Relaxed structures: CaSc2Zn9

In CaSc2Zn9, one Zn atom in 27 (site 2 of 3) was replaced by Al or Au. All runs used one cell of 36 atoms, in which the atoms and the lattice relaxed.

CaSc2Zn9 (C2/m), relaxed in PBEsol:
{"group": "C2/m", "cell": {"a": 9.074, "b": 5.238, "c": 8.833, "beta": 110.25}, "sites": [["Ca", "2a", 0, 0, 0], ["Sc", "4i", 0.1449, 0, 0.4344], ["Zn", "2d", 0, 0.5, 0.5], ["Zn", "4i", 0.0889, 0.5, 0.2559], ["Zn", "4i", 0.1646, 0.5, 0.9951], ["Zn", "8j", 0.167, 0.2447, 0.7445]]}

CaSc2Zn9 (C2/m), relaxed in HSE06:
{"group": "C2/m", "cell": {"a": 9.258, "b": 5.346, "c": 9.015, "beta": 110.18}, "sites": [["Ca", "2a", 0, 0, 0], ["Sc", "4i", 0.1467, 0, 0.4397], ["Zn", "2d", 0, 0.5, 0.5], ["Zn", "4i", 0.0892, 0.5, 0.2561], ["Zn", "4i", 0.1645, 0.5, 0.9944], ["Zn", "8j", 0.1669, 0.2442, 0.7441]]}

Al substituting for Zn (site 2 of 3) in CaSc2Zn9 (C2/m), 1 in 27, relaxed in r2SCAN:
36
Lattice="2.648 1.5288 8.344 -7.9217 -4.5736 -0.0093 7.9225 -4.575 0.0047" pbc="T T T"
Zn -0.003 -6.1 0.04
Ca -2.641 -4.631 -0.005
Ca 2.591 -4.546 0
Al -2.641 -1.525 0.034
Zn 2.639 -1.527 0.044
Zn -1.347 -6.874 2.122
Zn 1.352 -6.877 2.122
Zn -5.278 -4.539 2.118
Zn 0.005 -4.539 2.122
Zn 5.285 -4.535 2.15
Zn -3.993 -2.305 2.142
Zn -1.284 -2.304 2.145
Zn 1.296 -2.305 2.127
Zn 3.994 -2.301 2.126
Sc -2.637 -4.573 3.639
Sc 2.644 -4.573 3.644
Sc 0.003 0.002 3.631
Zn 0.005 -6.092 4.164
Zn -2.642 -1.525 4.174
Zn 2.649 -1.525 4.168
Sc -5.278 -3.047 4.693
Sc 0.007 -3.049 4.699
Sc 5.285 -3.044 4.703
Zn -1.344 -5.32 6.214
Zn 1.355 -5.319 6.215
Zn 3.937 -5.316 6.219
Zn -2.634 -3.081 6.214
Zn 2.644 -3.079 6.219
Zn 7.926 -3.077 6.2
Zn -1.288 -0.743 6.193
Zn 1.299 -0.746 6.195
Zn 3.994 -0.742 6.219
Ca -5.224 -3.016 8.33
Zn 7.932 -1.566 8.306
Zn -2.593 -1.497 8.296
Zn 2.611 -1.496 8.301

Al substituting for Zn (site 2 of 3) in CaSc2Zn9 (C2/m), 1 in 27, relaxed in PBEsol:
36
Lattice="2.6321 1.5196 8.2946 -7.8692 -4.5433 -0.0113 7.87 -4.5447 0.0056" pbc="T T T"
Zn -0.003 -6.059 0.037
Ca -2.623 -4.597 -0.006
Ca 2.577 -4.518 -0.001
Al -2.624 -1.515 0.034
Zn 2.621 -1.518 0.043
Zn -1.338 -6.828 2.115
Zn 1.343 -6.831 2.115
Zn -5.243 -4.509 2.109
Zn 0.006 -4.508 2.114
Zn 5.251 -4.503 2.145
Zn -3.968 -2.291 2.137
Zn -1.274 -2.289 2.14
Zn 1.288 -2.29 2.12
Zn 3.969 -2.285 2.12
Sc -2.619 -4.541 3.601
Sc 2.627 -4.542 3.606
Sc 0.003 0.002 3.594
Zn 0.006 -6.05 4.138
Zn -2.625 -1.515 4.149
Zn 2.634 -1.515 4.143
Sc -5.244 -3.027 4.68
Sc 0.009 -3.028 4.686
Sc 5.252 -3.023 4.691
Zn -1.278 -0.738 6.148
Zn -1.334 -5.283 6.169
Zn 1.347 -5.282 6.17
Zn 3.911 -5.281 6.176
Zn -2.617 -3.06 6.17
Zn 2.628 -3.059 6.175
Zn 7.874 -3.056 6.157
Zn 1.291 -0.741 6.151
Zn 3.969 -0.737 6.176
Zn -2.576 -1.487 8.247
Ca -5.191 -2.997 8.28
Zn 7.882 -1.551 8.258
Zn 2.598 -1.487 8.252

Al substituting for Zn (site 2 of 3) in CaSc2Zn9 (C2/m), 1 in 27, relaxed in HSE06:
36
Lattice="2.6826 1.5488 8.4613 -8.0288 -4.6354 -0.0079 8.0291 -4.6359 0.0039" pbc="T T T"
Zn -0.002 -6.181 0.046
Ca -2.676 -4.684 -0.005
Ca 2.634 -4.611 -0.001
Al -2.676 -1.545 0.04
Zn 2.675 -1.547 0.05
Zn -1.369 -6.969 2.162
Zn 1.372 -6.971 2.163
Zn -5.351 -4.598 2.159
Zn 0.004 -4.597 2.161
Zn 5.356 -4.594 2.184
Zn -4.048 -2.337 2.176
Zn -1.301 -2.336 2.18
Zn 1.31 -2.337 2.166
Zn 4.05 -2.334 2.165
Sc -2.674 -4.635 3.718
Sc 2.679 -4.634 3.722
Sc 0.004 0.002 3.708
Zn 0.005 -6.175 4.223
Zn -2.678 -1.546 4.233
Zn 2.684 -1.545 4.227
Sc -5.349 -3.088 4.734
Sc 0.005 -3.091 4.74
Sc 5.355 -3.086 4.744
Zn -1.366 -5.392 6.293
Zn 1.375 -5.391 6.295
Zn 3.988 -5.384 6.296
Zn -2.668 -3.126 6.292
Zn 2.676 -3.123 6.297
Zn 8.031 -3.123 6.283
Zn -1.303 -0.752 6.275
Zn 1.311 -0.755 6.279
Zn 4.048 -0.75 6.299
Ca -5.304 -3.062 8.445
Zn 8.037 -1.578 8.418
Zn -2.637 -1.523 8.41
Zn 2.652 -1.522 8.414

Au substituting for Zn (site 2 of 3) in CaSc2Zn9 (C2/m), 1 in 27, relaxed in r2SCAN:
36
Lattice="2.653 1.5317 8.3813 -7.9249 -4.5755 -0.0142 7.9237 -4.5733 0.0071" pbc="T T T"
Zn -0.004 -6.103 0.036
Ca -2.642 -4.554 -0.008
Ca 2.659 -4.584 -0.001
Zn 2.637 -1.525 0.043
Ca -0.019 -0.011 0.002
Au -2.638 -1.523 0.055
Zn -1.346 -6.87 2.127
Zn 1.346 -6.875 2.131
Zn -5.282 -4.546 2.124
Zn 0.009 -4.546 2.128
Zn 1.302 -2.304 2.134
Zn 3.991 -2.293 2.135
Zn 5.289 -4.51 2.179
Zn -4.01 -2.315 2.168
Zn -1.263 -2.314 2.172
Sc -2.639 -4.581 3.656
Sc 2.637 -4.568 3.663
Sc 0.013 0.008 3.667
Zn 0.004 -6.089 4.182
Zn -2.643 -1.526 4.185
Zn 2.653 -1.525 4.189
Sc 0.005 -3.052 4.708
Sc -5.266 -3.041 4.702
Sc 5.283 -3.043 4.715
Zn -1.345 -5.317 6.234
Zn 1.359 -5.311 6.234
Zn 3.936 -5.315 6.246
Zn -2.636 -3.082 6.238
Zn 2.647 -3.08 6.241
Zn 7.929 -3.065 6.214
Zn -1.295 -0.748 6.212
Zn 1.309 -0.749 6.207
Zn 4.003 -0.741 6.241
Zn 0.015 -6.06 8.323
Zn -2.659 -1.535 8.328
Zn 2.683 -1.53 8.33

Au substituting for Zn (site 2 of 3) in CaSc2Zn9 (C2/m), 1 in 27, relaxed in PBEsol:
36
Lattice="2.6351 1.5214 8.3265 -7.8712 -4.5444 -0.0141 7.8699 -4.5421 0.007" pbc="T T T"
Zn -0.004 -6.061 0.034
Ca 2.636 -4.55 0
Ca -2.624 -4.529 -0.007
Zn 2.619 -1.515 0.041
Ca -0.013 -0.008 0.002
Au -2.62 -1.513 0.05
Zn -1.337 -6.822 2.119
Zn 1.336 -6.829 2.123
Zn -5.247 -4.515 2.116
Zn 0.01 -4.514 2.119
Zn 1.293 -2.289 2.126
Zn 3.966 -2.277 2.126
Zn 5.253 -4.481 2.172
Zn -3.982 -2.299 2.16
Zn -1.255 -2.296 2.165
Sc -2.621 -4.552 3.618
Sc 2.617 -4.536 3.625
Sc 0.015 0.009 3.63
Zn 0.004 -6.046 4.154
Zn -2.625 -1.516 4.161
Zn 2.636 -1.516 4.161
Sc -5.229 -3.019 4.684
Sc 0.004 -3.032 4.691
Sc 5.246 -3.023 4.698
Zn -1.336 -5.281 6.188
Zn 1.349 -5.275 6.187
Zn 3.909 -5.28 6.199
Zn -2.619 -3.062 6.192
Zn 2.628 -3.059 6.195
Zn 7.876 -3.045 6.167
Zn -1.285 -0.742 6.166
Zn 1.3 -0.743 6.16
Zn 3.976 -0.737 6.194
Zn 0.015 -6.028 8.271
Zn -2.634 -1.52 8.275
Zn 2.657 -1.515 8.278

Au substituting for Zn (site 2 of 3) in CaSc2Zn9 (C2/m), 1 in 27, relaxed in HSE06:
36
Lattice="2.6876 1.5517 8.5013 -8.0258 -4.6337 -0.0155 8.026 -4.6341 0.0077" pbc="T T T"
Zn -0.002 -6.182 0.041
Ca -2.675 -4.604 -0.008
Ca 2.701 -4.648 0
Zn 2.671 -1.545 0.048
Ca -0.027 -0.015 0.004
Au -2.674 -1.544 0.056
Zn -1.364 -6.961 2.166
Zn 1.369 -6.965 2.171
Zn -5.348 -4.6 2.163
Zn 0.01 -4.6 2.168
Zn 5.358 -4.576 2.203
Zn -4.055 -2.341 2.193
Zn -1.284 -2.34 2.195
Zn 1.316 -2.335 2.174
Zn 4.047 -2.325 2.175
Sc -2.672 -4.638 3.735
Sc 2.674 -4.629 3.743
Sc 0.011 0.006 3.749
Zn 0.005 -6.172 4.245
Zn -2.673 -1.543 4.247
Zn 2.684 -1.544 4.252
Sc -5.333 -3.079 4.737
Sc 0.005 -3.088 4.744
Sc 5.355 -3.086 4.751
Zn -1.362 -5.382 6.314
Zn 1.378 -5.378 6.314
Zn 3.984 -5.386 6.326
Zn -2.673 -3.125 6.318
Zn 2.684 -3.123 6.322
Zn 8.031 -3.113 6.31
Zn -1.304 -0.753 6.305
Zn 1.32 -0.756 6.302
Zn 4.057 -0.752 6.322
Zn 0.017 -6.136 8.437
Zn -2.692 -1.554 8.442
Zn 2.72 -1.551 8.445
